Relaxed structures: MoTe2

The crystal structure of MoTe2 was changed from trigonal prismatic (2H) to octahedral (1T), R3m, P63mc or P-6m2. The composition was held, and the atoms and the lattice relaxed within each structure's symmetry.

MoTe2 (P-3m1), unstable to distortion according to a learned potential, relaxed in r2SCAN+rVV10:
{"group": "P-3m1", "cell": {"a": 3.521, "c": 7.204}, "sites": [["Mo", "1a", 0, 0, 0], ["Te", "2d", "1/3", "2/3", 0.2537]]}

MoTe2 (R3m), relaxed in r2SCAN+rVV10+SOC:
{"group": "R3m", "cell": {"a": 3.548, "c": 21.319}, "sites": [["Mo", "3a", 0, 0, 0], ["Te", "3a", 0, 0, 0.5826], ["Te", "3a", 0, 0, 0.7507]]}

MoTe2 (P63mc), relaxed in r2SCAN+rVV10:
{"group": "P6_3mc", "cell": {"a": 3.547, "c": 28.725}, "sites": [["Mo", "2b", "1/3", "2/3", 0.0008], ["Mo", "2b", "1/3", "2/3", 0.2531], ["Te", "2a", 0, 0, 0.0632], ["Te", "2a", 0, 0, 0.4384], ["Te", "2b", "1/3", "2/3", 0.6908], ["Te", "2b", "1/3", "2/3", 0.8155]]}

MoTe2 (P63mc), relaxed in rVV10:
{"group": "P6_3mc", "cell": {"a": 3.605, "c": 28.614}, "sites": [["Mo", "2b", "1/3", "2/3", 0.0012], ["Mo", "2b", "1/3", "2/3", 0.2528], ["Te", "2a", 0, 0, 0.0648], ["Te", "2a", 0, 0, 0.4375], ["Te", "2b", "1/3", "2/3", 0.6892], ["Te", "2b", "1/3", "2/3", 0.8165]]}

MoTe2 (P-6m2), relaxed in rVV10:
{"group": "P-6m2", "cell": {"a": 3.596, "c": 21.979}, "sites": [["Mo", "1a", 0, 0, 0], ["Mo", "2h", "1/3", "2/3", 0.3237], ["Te", "2g", 0, 0, 0.2406], ["Te", "2g", 0, 0, 0.4067], ["Te", "2h", "1/3", "2/3", 0.0831]]}
